Relaxed structures: ScVO3

Films of ScVO3 with (11-20) faces were cut to different thicknesses. Each has the bulk's composition, and bare surfaces. The in-plane lattice was held at the bulk's, and all atoms relaxed.

The (11-20) surface of ScVO3 (R-3), 5.1 Å film, spin-polarized, relaxed in r2SCAN:
20
Lattice="7.5946 0.012 0 -0.5413 5.5289 0 0 0 17.6063" pbc="T T F"
O 1.58 2.583 6.64
O 4.086 4.711 6.804
O 6.867 0.806 6.864
Sc 4.82 1.065 7.468
Sc 2.31 4.207 7.542
V 0.899 1.272 7.574
V 5.979 4.56 7.67
O 2.909 0.869 8.205
O 0.345 4.76 8.188
O 5.484 2.756 8.472
O 5.637 0.026 9.134
O 0.618 1.901 9.401
O 2.641 3.54 9.418
V 4.601 3.751 9.936
V 2.627 1.498 10.033
Sc 6.301 1.717 10.139
Sc 0.676 4.092 10.065
O 4.255 1.976 10.743
O 6.494 3.6 10.802
O 1.947 0.188 10.966

The (11-20) surface of ScVO3 (R-3), 5.1 Å film, spin-polarized, relaxed in PBEsol:
20
Lattice="7.5417 0 0 -0.5462 5.4955 0 0 0 17.6063" pbc="T T F"
O 1.488 2.591 6.646
O 4.089 4.657 6.832
O 6.821 0.786 6.864
Sc 4.802 1.059 7.448
Sc 2.271 4.201 7.518
V 0.902 1.263 7.608
V 5.954 4.553 7.714
O 2.883 0.888 8.16
O 0.318 4.719 8.234
O 5.464 2.741 8.471
O 5.576 0.007 9.135
O 0.615 1.86 9.446
O 2.633 3.524 9.373
V 4.539 3.691 9.893
V 2.596 1.485 9.999
Sc 0.681 4.042 10.089
Sc 6.237 1.689 10.158
O 4.218 1.962 10.742
O 6.404 3.586 10.775
O 2.01 0.157 10.961

The (11-20) surface of ScVO3 (R-3), 7.7 Å film, spin-polarized, relaxed in r2SCAN:
30
Lattice="7.5946 0.012 0 -0.5413 5.5289 0 0 0 20.1744" pbc="T T F"
O 1.516 2.623 6.583
O 6.901 0.803 6.849
O 4.148 4.738 6.756
Sc 2.325 4.292 7.436
V 0.909 1.289 7.482
Sc 4.822 1.091 7.558
V 5.97 4.495 7.615
O 2.874 0.844 8.07
O 0.302 4.708 8.129
O 5.444 2.791 8.543
O 5.098 5.501 9.126
O 0.605 1.874 9.279
O 2.698 3.624 9.276
V 2.528 1.738 10.024
Sc 0.705 3.975 9.997
Sc 6.348 1.566 10.178
V 4.525 3.803 10.15
O 4.355 1.917 10.898
O 6.448 3.667 10.896
O 1.955 0.04 11.048
O 1.61 2.75 11.631
O 6.752 0.833 12.045
O 4.18 4.697 12.104
V 1.084 1.046 12.559
Sc 2.231 4.45 12.616
Sc 4.728 1.249 12.738
V 6.144 4.252 12.692
O 0.153 4.738 13.325
O 2.905 0.803 13.418
O 5.537 2.918 13.592

The (11-20) surface of ScVO3 (R-3), 7.7 Å film, spin-polarized, relaxed in PBEsol:
30
Lattice="7.5417 0 0 -0.5462 5.4955 0 0 0 20.1744" pbc="T T F"
O 1.586 2.543 6.574
O 4.111 4.713 6.796
O 6.839 0.789 6.918
Sc 2.301 4.233 7.432
V 0.95 1.247 7.515
Sc 4.768 1.106 7.562
V 5.91 4.53 7.714
O 0.299 4.639 8.107
O 2.86 0.811 8.193
O 5.387 2.782 8.577
O 5.004 5.474 9.157
O 0.599 1.823 9.312
O 2.698 3.557 9.272
V 2.493 1.708 10.031
Sc 0.705 3.927 9.981
V 4.502 3.787 10.144
Sc 6.291 1.568 10.194
O 4.298 1.939 10.902
O 6.396 3.672 10.862
O 1.992 0.021 11.018
O 1.608 2.713 11.597
O 4.136 4.685 11.981
O 6.696 0.856 12.068
V 1.086 0.965 12.46
Sc 2.227 4.39 12.613
Sc 4.694 1.262 12.742
V 6.046 4.249 12.659
O 0.157 4.706 13.257
O 2.885 0.783 13.378
O 5.41 2.953 13.6

The (11-20) surface of ScVO3 (R-3), 10.3 Å film, spin-polarized, relaxed in r2SCAN:
40
Lattice="7.5946 0.012 0 -0.5413 5.5289 0 0 0 22.7424" pbc="T T F"
O 1.513 2.551 6.577
O 6.884 0.761 6.847
O 4.073 4.719 6.755
Sc 4.75 1.068 7.5
V 0.895 1.241 7.481
Sc 2.281 4.246 7.46
V 5.926 4.52 7.679
O 2.846 0.81 8.109
O 0.294 4.696 8.144
O 5.402 2.765 8.472
O 5.584 0.013 9.105
O 0.621 1.866 9.246
O 2.667 3.571 9.283
V 2.497 1.7 10.058
Sc 6.351 1.65 10.1
V 4.553 3.813 10.056
Sc 0.701 4.03 10.053
O 4.326 1.937 10.834
O 6.465 3.657 10.854
O 1.936 0.07 11.1
O 1.591 2.701 11.642
O 6.795 0.845 11.908
O 4.115 4.655 11.888
Sc 4.77 1.132 12.642
V 1.03 1.071 12.685
Sc 2.284 4.269 12.69
V 6.027 4.498 12.686
O 2.906 0.904 13.496
O 0.318 4.729 13.459
O 5.537 2.77 13.638
O 5.72 0.018 14.271
O 0.681 1.961 14.634
O 2.692 3.604 14.598
V 4.654 3.791 15.064
Sc 6.371 1.715 15.242
V 2.631 1.53 15.261
Sc 0.704 4.053 15.283
O 4.237 2.021 15.896
O 6.507 3.593 15.988
O 2.014 0.219 16.166

The (11-20) surface of ScVO3 (R-3), 10.3 Å film, spin-polarized, relaxed in PBEsol:
40
Lattice="7.5417 0 0 -0.5462 5.4955 0 0 0 22.7424" pbc="T T F"
O 1.602 2.529 6.578
O 4.093 4.718 6.789
O 6.841 0.788 6.896
Sc 4.74 1.1 7.541
V 0.951 1.233 7.51
Sc 2.296 4.217 7.465
V 5.906 4.541 7.702
O 0.293 4.654 8.126
O 2.858 0.793 8.216
O 5.387 2.797 8.516
O 5.56 0 9.132
O 0.628 1.861 9.271
O 2.705 3.558 9.303
Sc 0.722 4.005 10.044
Sc 6.328 1.629 10.116
V 2.465 1.687 10.062
V 4.534 3.788 10.101
O 4.303 1.93 10.828
O 6.424 3.632 10.866
O 1.92 0.061 11.134
O 1.578 2.687 11.609
O 6.736 0.817 11.915
O 4.069 4.611 11.876
Sc 4.711 1.118 12.626
V 5.959 4.455 12.641
V 1.033 1.061 12.68
Sc 2.23 4.238 12.699
O 0.246 4.685 13.439
O 2.87 0.886 13.471
O 5.48 2.748 13.611
O 5.106 5.447 14.227
O 0.64 1.955 14.526
O 2.658 3.589 14.616
V 4.588 3.703 15.04
V 2.546 1.514 15.232
Sc 6.299 1.648 15.201
Sc 0.656 4.026 15.277
O 4.198 1.959 15.847
O 6.4 3.526 15.954
O 1.896 0.219 16.164
